Relaxed structures: TiPdGe

Films of TiPdGe with (10-10) faces were cut to different thicknesses. Each has the bulk's composition, and bare surfaces. Indices refer to the conventional cell of the ordered crystal (P-62m). The in-plane lattice was held at the bulk's, and all atoms relaxed.

The (10-10) surface of TiPdGe (P-62m), 7.6 Å film, relaxed in PBEsol:
12
Lattice="6.5526 0 0 0 3.6876 0 0 0 18.6747" pbc="T T F"
Ge 3.383 1.844 6.269
Pd 1.582 0 6.659
Ti 5.967 1.844 6.752
Pd 4.098 0 7.907
Ge 6.478 0 8.495
Ti 1.931 1.844 8.712
Ti 5.208 1.844 9.962
Ge 3.202 0 10.18
Pd 0.821 0 10.767
Ti 2.69 1.844 11.923
Pd 4.858 0 12.015
Ge 0.106 1.844 12.406

The (10-10) surface of TiPdGe (P-62m), 13.2 Å film, relaxed in PBEsol:
21
Lattice="6.5526 0 0 0 3.6876 0 0 0 24.3494" pbc="T T F"
Ge 3.381 1.844 6.267
Pd 1.581 0 6.669
Ti 5.971 1.844 6.737
Pd 4.07 0 7.916
Ge 6.474 0 8.476
Ti 1.972 1.844 8.736
Ti 5.171 1.844 9.854
Ge 3.276 0 10.265
Pd 0.873 0 10.715
Pd 4.848 0 12.175
Ti 2.706 1.844 12.175
Ge 6.549 1.844 12.175
Pd 0.873 0 13.634
Ge 3.276 0 14.085
Ti 5.171 1.844 14.496
Ti 1.972 1.844 15.614
Ge 6.474 0 15.873
Pd 4.07 0 16.433
Ti 5.971 1.844 17.612
Pd 1.581 0 17.68
Ge 3.381 1.844 18.083

The (10-10) surface of TiPdGe (P-62m), 18.9 Å film, relaxed in PBEsol:
30
Lattice="6.5526 0 0 0 3.6876 0 0 0 30.0241" pbc="T T F"
Ge 3.378 1.844 6.271
Pd 1.578 0 6.672
Ti 5.967 1.844 6.739
Pd 4.068 0 7.918
Ge 6.473 0 8.477
Ti 1.973 1.844 8.741
Ti 5.173 1.844 9.857
Ge 3.28 0 10.271
Pd 0.876 0 10.712
Pd 4.854 0 12.185
Ti 2.704 1.844 12.175
Ge 6.55 1.844 12.172
Pd 0.85 0 13.634
Ge 3.276 0 14.074
Ti 5.201 1.844 14.516
Ti 1.924 1.844 15.508
Ge 0 0 15.95
Pd 4.126 0 16.39
Pd 1.578 0 17.839
Ti 5.981 1.844 17.849
Ge 3.274 1.844 17.852
Pd 4.152 0 19.312
Ge 0.004 0 19.753
Ti 1.897 1.844 20.167
Ti 5.249 1.844 21.283
Ge 3.196 0 21.547
Pd 0.792 0 22.106
Ti 2.691 1.844 23.285
Pd 4.855 0 23.352
Ge 0.101 1.844 23.753
